Relaxed structures: Ti2AlN

One point defect at a time was put into Ti2AlN: Ti vacancy; Al-on-Ti antisite. The perfect cell has 32 atoms. Its lattice was held, and the atoms relaxed.

A neutral Ti vacancy in Ti2AlN (P63/mmc), 32-atom cell, relaxed in PBEsol (VASP):
{"group": "P3m1", "cell": {"a": 5.931, "c": 13.53}, "sites": [["Al", "1a", 0, 0, 0.752], ["Al", "1c", "2/3", "1/3", 0.2482], ["Al", "3d", 0.0043, 0.5021, 0.751], ["Al", "3d", 0.1639, 0.3277, 0.2479], ["N", "1b", "1/3", "2/3", 0.0027], ["N", "1b", "1/3", "2/3", 0.5006], ["N", "3d", 0.3339, 0.1669, 0.5001], ["N", "3d", 0.3446, 0.1723, 0.9977], ["Ti", "1a", 0, 0, 0.4156], ["Ti", "1c", "2/3", "1/3", 0.5864], ["Ti", "1c", "2/3", "1/3", 0.911], ["Ti", "3d", 0.0003, 0.5001, 0.4153], ["Ti", "3d", 0.1638, 0.3276, 0.9202], ["Ti", "3d", 0.1668, 0.3335, 0.5854], ["Ti", "3d", 0.5025, 0.005, 0.082]]}

A neutral Al-on-Ti antisite in Ti2AlN (P63/mmc), 32-atom cell, relaxed in PBEsol (VASP):
{"group": "P3m1", "cell": {"a": 5.931, "c": 13.53}, "sites": [["Al", "1a", 0, 0, 0.0862], ["Al", "1a", 0, 0, 0.7501], ["Al", "1c", "2/3", "1/3", 0.2488], ["Al", "3d", 0.1662, 0.3324, 0.2506], ["Al", "3d", 0.5003, 0.0005, 0.7502], ["N", "1b", "1/3", "2/3", 0], ["N", "1b", "1/3", "2/3", 0.5002], ["N", "3d", 0.3286, 0.1643, 0.0014], ["N", "3d", 0.3335, 0.1667, 0.4996], ["Ti", "1a", 0, 0, 0.4146], ["Ti", "1c", "2/3", "1/3", 0.585], ["Ti", "1c", "2/3", "1/3", 0.9156], ["Ti", "3d", 0.0003, 0.5001, 0.0836], ["Ti", "3d", 0.1667, 0.3333, 0.585], ["Ti", "3d", 0.1673, 0.3346, 0.9149], ["Ti", "3d", 0.5001, 0.0002, 0.4144]]}
